Relaxed structures: Mg2In4AlZnSn4

Biaxial strain was applied to Mg2In4AlZnSn4 in the (010) plane. Positive strain is tensile. Indices refer to the conventional cell of the ordered crystal (I222). The atoms and the rest of the lattice relaxed, so that the only stress is the imposed one.

Mg2In4AlZnSn4 (I222), relaxed in HSE06:
{"group": "I222", "cell": {"a": 6.478, "b": 6.502, "c": 14.271}, "sites": [["Al", "2c", 0, 0, 0.5], ["In", "8k", 0.2402, 0.2476, 0.8371], ["Mg", "2a", 0, 0, 0], ["Mg", "2d", 0, 0.5, 0], ["Sn", "8k", 0.23, 0.2486, 0.6278], ["Zn", "2b", 0, 0.5, 0.5]]}

Mg2In4AlZnSn4 (I222), -0.5% biaxial strain in the (010) plane, relaxed in r2SCAN:
{"group": "I222", "cell": {"a": 6.452, "b": 6.511, "c": 14.077}, "sites": [["Al", "2b", 0, 0.5, 0.5], ["In", "8k", 0.2412, 0.2516, 0.1601], ["Mg", "2a", 0, 0, 0], ["Mg", "2d", 0, 0.5, 0], ["Sn", "8k", 0.2295, 0.2497, 0.3712], ["Zn", "2c", 0, 0, 0.5]]}

Mg2In4AlZnSn4 (I222), -0.5% biaxial strain in the (010) plane, relaxed in PBEsol:
{"group": "I222", "cell": {"a": 6.366, "b": 6.452, "c": 14.121}, "sites": [["Al", "2c", 0, 0, 0.5], ["In", "8k", 0.2396, 0.249, 0.84], ["Mg", "2a", 0, 0, 0], ["Mg", "2d", 0, 0.5, 0], ["Sn", "8k", 0.2295, 0.2513, 0.6305], ["Zn", "2b", 0, 0.5, 0.5]]}

Mg2In4AlZnSn4 (I222), -0.5% biaxial strain in the (010) plane, relaxed in HSE06:
{"group": "I222", "cell": {"a": 6.447, "b": 6.521, "c": 14.195}, "sites": [["Al", "2c", 0, 0, 0.5], ["In", "8k", 0.2398, 0.2476, 0.8376], ["Mg", "2a", 0, 0, 0], ["Mg", "2d", 0, 0.5, 0], ["Sn", "8k", 0.2303, 0.2485, 0.6281], ["Zn", "2b", 0, 0.5, 0.5]]}

Mg2In4AlZnSn4 (I222), -1% biaxial strain in the (010) plane, relaxed in r2SCAN:
{"group": "I222", "cell": {"a": 6.42, "b": 6.529, "c": 14.006}, "sites": [["Al", "2c", 0, 0, 0.5], ["In", "8k", 0.2411, 0.2483, 0.8404], ["Mg", "2a", 0, 0, 0], ["Mg", "2d", 0, 0.5, 0], ["Sn", "8k", 0.2299, 0.2503, 0.6292], ["Zn", "2b", 0, 0.5, 0.5]]}

Mg2In4AlZnSn4 (I222), -1% biaxial strain in the (010) plane, relaxed in PBEsol:
{"group": "I222", "cell": {"a": 6.334, "b": 6.472, "c": 14.05}, "sites": [["Al", "2b", 0, 0.5, 0.5], ["In", "8k", 0.2392, 0.2512, 0.1595], ["Mg", "2a", 0, 0, 0], ["Mg", "2d", 0, 0.5, 0], ["Sn", "8k", 0.2297, 0.2487, 0.3692], ["Zn", "2c", 0, 0, 0.5]]}

Mg2In4AlZnSn4 (I222), -1% biaxial strain in the (010) plane, relaxed in HSE06:
{"group": "I222", "cell": {"a": 6.414, "b": 6.54, "c": 14.123}, "sites": [["Al", "2c", 0, 0, 0.5], ["In", "8k", 0.2395, 0.2475, 0.8379], ["Mg", "2a", 0, 0, 0], ["Mg", "2d", 0, 0.5, 0], ["Sn", "8k", 0.2305, 0.2484, 0.6284], ["Zn", "2b", 0, 0.5, 0.5]]}

Mg2In4AlZnSn4 (I222), -1.5% biaxial strain in the (010) plane, relaxed in r2SCAN:
{"group": "I222", "cell": {"a": 6.387, "b": 6.549, "c": 13.936}, "sites": [["Al", "2c", 0, 0, 0.5], ["In", "8k", 0.241, 0.2481, 0.8407], ["Mg", "2a", 0, 0, 0], ["Mg", "2d", 0, 0.5, 0], ["Sn", "8k", 0.2303, 0.2503, 0.6295], ["Zn", "2b", 0, 0.5, 0.5]]}

Mg2In4AlZnSn4 (I222), -1.5% biaxial strain in the (010) plane, relaxed in PBEsol:
{"group": "I222", "cell": {"a": 6.302, "b": 6.493, "c": 13.979}, "sites": [["Al", "2b", 0, 0.5, 0.5], ["In", "8k", 0.2392, 0.2514, 0.1591], ["Mg", "2a", 0, 0, 0], ["Mg", "2d", 0, 0.5, 0], ["Sn", "8k", 0.2301, 0.2486, 0.3689], ["Zn", "2c", 0, 0, 0.5]]}

Mg2In4AlZnSn4 (I222), -1.5% biaxial strain in the (010) plane, relaxed in HSE06:
{"group": "I222", "cell": {"a": 6.382, "b": 6.561, "c": 14.052}, "sites": [["Al", "2c", 0, 0, 0.5], ["In", "8k", 0.2392, 0.2474, 0.8382], ["Mg", "2a", 0, 0, 0], ["Mg", "2d", 0, 0.5, 0], ["Sn", "8k", 0.2306, 0.2484, 0.6286], ["Zn", "2b", 0, 0.5, 0.5]]}

Mg2In4AlZnSn4 (I222), -1.5% biaxial strain in the (010) plane, other dimensions held, relaxed in r2SCAN:
{"group": "I222", "cell": {"a": 6.387, "b": 6.493, "c": 13.936}, "sites": [["Al", "2c", 0, 0, 0.5], ["In", "8k", 0.2412, 0.2483, 0.8409], ["Mg", "2a", 0, 0, 0], ["Mg", "2d", 0, 0.5, 0], ["Sn", "8k", 0.2305, 0.2504, 0.6298], ["Zn", "2b", 0, 0.5, 0.5]]}

Mg2In4AlZnSn4 (I222), -1.5% biaxial strain in the (010) plane, other dimensions held, relaxed in PBEsol:
{"group": "I222", "cell": {"a": 6.302, "b": 6.429, "c": 13.979}, "sites": [["Al", "2b", 0, 0.5, 0.5], ["In", "8k", 0.2393, 0.2513, 0.1591], ["Mg", "2a", 0, 0, 0], ["Mg", "2d", 0, 0.5, 0], ["Sn", "8k", 0.2303, 0.2486, 0.3686], ["Zn", "2c", 0, 0, 0.5]]}

Mg2In4AlZnSn4 (I222), -1.5% biaxial strain in the (010) plane, other dimensions held, relaxed in HSE06:
{"group": "I222", "cell": {"a": 6.382, "b": 6.501, "c": 14.052}, "sites": [["Al", "2c", 0, 0, 0.5], ["In", "8k", 0.2396, 0.2472, 0.8384], ["Mg", "2a", 0, 0, 0], ["Mg", "2d", 0, 0.5, 0], ["Sn", "8k", 0.2311, 0.2484, 0.6289], ["Zn", "2b", 0, 0.5, 0.5]]}
